Relaxed structures: Pt8Ni

Films of Pt8Ni with (100) faces were cut to different thicknesses. Each has the bulk's composition, and bare surfaces. Indices refer to the conventional cell of the ordered crystal (I4/mmm). On the cubic axes of the simpler crystal in which Ni and Pt aren't told apart, (100) is of the type {110}. The in-plane lattice was held at the bulk's, and all atoms relaxed.

The (100) surface of Pt8Ni (I4/mmm), 4.1 Å film, spin-polarized, relaxed in PBEsol:
9
Lattice="8.2324 0 0 0 3.8756 0 0 0 15.8119" pbc="T T F"
Pt 0 0 6.618
Pt 2.804 0 6.627
Pt 5.429 0 6.627
Pt 1.414 1.938 7.906
Ni 4.116 1.938 7.906
Pt 6.819 1.938 7.906
Pt 0 0 9.194
Pt 2.804 0 9.185
Pt 5.429 0 9.185

The (100) surface of Pt8Ni (I4/mmm), 4.1 Å film, spin-polarized, relaxed in r2SCAN (doubtful):
9
Lattice="8.2872 0 0 0 3.8986 0 0 0 15.8119" pbc="T T F"
Pt 0 0 6.619
Pt 2.819 0 6.619
Pt 5.468 0 6.619
Pt 1.42 1.949 7.906
Ni 4.144 1.949 7.906
Pt 6.867 1.949 7.906
Pt 0 0 9.193
Pt 2.819 0 9.193
Pt 5.468 0 9.193

The (100) surface of Pt8Ni (I4/mmm), 8.2 Å film, spin-polarized, relaxed in PBEsol:
18
Lattice="8.2324 0 0 0 3.8756 0 0 0 19.9281" pbc="T T F"
Pt 0 0 6.626
Pt 2.816 0 6.646
Pt 5.417 0 6.646
Pt 1.408 1.938 7.838
Pt 6.824 1.938 7.838
Ni 4.116 1.938 7.86
Pt 0 0 9.332
Pt 2.765 0 9.265
Pt 5.467 0 9.265
Pt 4.116 1.938 10.596
Pt 1.351 1.938 10.663
Pt 6.881 1.938 10.663
Ni 0 0 12.068
Pt 2.708 0 12.09
Pt 5.524 0 12.09
Pt 1.3 1.938 13.282
Pt 4.116 1.938 13.302
Pt 6.932 1.938 13.282

The (100) surface of Pt8Ni (I4/mmm), 8.2 Å film, spin-polarized, relaxed in r2SCAN (doubtful):
18
Lattice="8.2872 0 0 0 3.8986 0 0 0 19.9281" pbc="T T F"
Pt 0 0 6.625
Pt 2.836 0 6.606
Pt 5.451 0 6.606
Pt 1.414 1.949 7.838
Pt 6.873 1.949 7.838
Ni 4.144 1.949 7.851
Pt 2.783 0 9.243
Pt 5.504 0 9.243
Pt 0 0 9.349
Pt 4.144 1.949 10.58
Pt 1.361 1.949 10.685
Pt 6.926 1.949 10.685
Ni 0 0 12.077
Pt 2.729 0 12.09
Pt 5.558 0 12.09
Pt 1.308 1.949 13.322
Pt 4.144 1.949 13.303
Pt 6.98 1.949 13.322

The (100) surface of Pt8Ni (I4/mmm), 12.3 Å film, spin-polarized, relaxed in PBEsol:
27
Lattice="8.2324 0 0 0 3.8756 0 0 0 24.0443" pbc="T T F"
Pt 0 0 6.633
Pt 2.816 0 6.654
Pt 5.416 0 6.654
Pt 1.408 1.938 7.838
Pt 6.824 1.938 7.838
Ni 4.116 1.938 7.851
Pt 0 0 9.34
Pt 2.763 0 9.277
Pt 5.469 0 9.277
Pt 4.116 1.938 10.613
Pt 1.34 1.938 10.681
Pt 6.892 1.938 10.681
Ni 0 0 12.022
Pt 2.712 0 12.022
Pt 5.52 0 12.022
Pt 1.34 1.938 13.363
Pt 4.116 1.938 13.431
Pt 6.892 1.938 13.363
Pt 0 0 14.704
Pt 2.763 0 14.767
Pt 5.469 0 14.767
Pt 1.408 1.938 16.207
Ni 4.116 1.938 16.194
Pt 6.824 1.938 16.207
Pt 0 0 17.411
Pt 2.816 0 17.39
Pt 5.416 0 17.39

The (100) surface of Pt8Ni (I4/mmm), 12.3 Å film, spin-polarized, relaxed in r2SCAN (doubtful):
27
Lattice="8.2872 0 0 0 3.8986 0 0 0 24.0443" pbc="T T F"
Pt 0 0 6.593
Pt 2.834 0 6.608
Pt 5.453 0 6.608
Pt 1.405 1.949 7.824
Ni 4.144 1.949 7.791
Pt 6.882 1.949 7.824
Pt 2.788 0 9.245
Pt 5.499 0 9.245
Pt 0 0 9.34
Pt 4.144 1.949 10.602
Pt 1.349 1.949 10.677
Pt 6.938 1.949 10.677
Ni 0 0 12.022
Pt 2.733 0 12.022
Pt 5.554 0 12.022
Pt 1.349 1.949 13.368
Pt 4.144 1.949 13.442
Pt 6.938 1.949 13.368
Pt 0 0 14.704
Pt 2.788 0 14.8
Pt 5.499 0 14.8
Pt 1.405 1.949 16.22
Pt 6.882 1.949 16.22
Ni 4.144 1.949 16.253
Pt 2.834 0 17.436
Pt 5.453 0 17.436
Pt 0 0 17.451

The (100) surface of Pt8Ni (I4/mmm), 16.5 Å film, spin-polarized, relaxed in PBEsol:
36
Lattice="8.2324 0 0 0 3.8756 0 0 0 28.1604" pbc="T T F"
Pt 0 0 6.638
Pt 2.816 0 6.655
Pt 5.417 0 6.655
Pt 1.409 1.938 7.843
Ni 4.116 1.938 7.85
Pt 6.824 1.938 7.843
Pt 0 0 9.339
Pt 2.763 0 9.274
Pt 5.47 0 9.274
Pt 4.116 1.938 10.616
Pt 1.339 1.938 10.693
Pt 6.894 1.938 10.693
Ni 0 0 12.018
Pt 2.71 0 12.018
Pt 5.522 0 12.018
Pt 1.342 1.938 13.378
Pt 4.116 1.938 13.433
Pt 6.89 1.938 13.378
Pt 0 0 14.728
Pt 2.774 0 14.782
Pt 5.458 0 14.782
Pt 1.406 1.938 16.142
Ni 4.116 1.938 16.143
Pt 6.826 1.938 16.142
Pt 0 0 17.544
Pt 2.777 0 17.468
Pt 5.455 0 17.468
Pt 4.116 1.938 18.821
Pt 1.353 1.938 18.886
Pt 6.879 1.938 18.886
Ni 0 0 20.31
Pt 2.707 0 20.318
Pt 5.525 0 20.318
Pt 1.3 1.938 21.505
Pt 4.116 1.938 21.522
Pt 6.932 1.938 21.505

The (100) surface of Pt8Ni (I4/mmm), 16.5 Å film, spin-polarized, relaxed in r2SCAN (doubtful):
36
Lattice="8.2872 0 0 0 3.8986 0 0 0 28.1604" pbc="T T F"
Pt 0 0 6.583
Pt 2.833 0 6.598
Pt 5.454 0 6.598
Pt 1.403 1.949 7.813
Ni 4.144 1.949 7.758
Pt 6.884 1.949 7.813
Pt 2.79 0 9.226
Pt 5.497 0 9.226
Pt 0 0 9.331
Pt 4.144 1.949 10.59
Pt 1.347 1.949 10.673
Pt 6.94 1.949 10.673
Ni 0 0 12.005
Pt 2.731 0 11.999
Pt 5.556 0 11.999
Pt 1.35 1.949 13.373
Pt 4.144 1.949 13.441
Pt 6.937 1.949 13.373
Pt 0 0 14.72
Pt 2.793 0 14.788
Pt 5.494 0 14.788
Pt 1.412 1.949 16.162
Ni 4.144 1.949 16.155
Pt 6.875 1.949 16.162
Pt 2.796 0 17.488
Pt 5.491 0 17.488
Pt 0 0 17.571
Pt 4.144 1.949 18.829
Pt 1.353 1.949 18.935
Pt 6.934 1.949 18.935
Pt 2.74 0 20.347
Pt 5.547 0 20.347
Ni 0 0 20.402
Pt 1.311 1.949 21.563
Pt 4.144 1.949 21.578
Pt 6.977 1.949 21.563
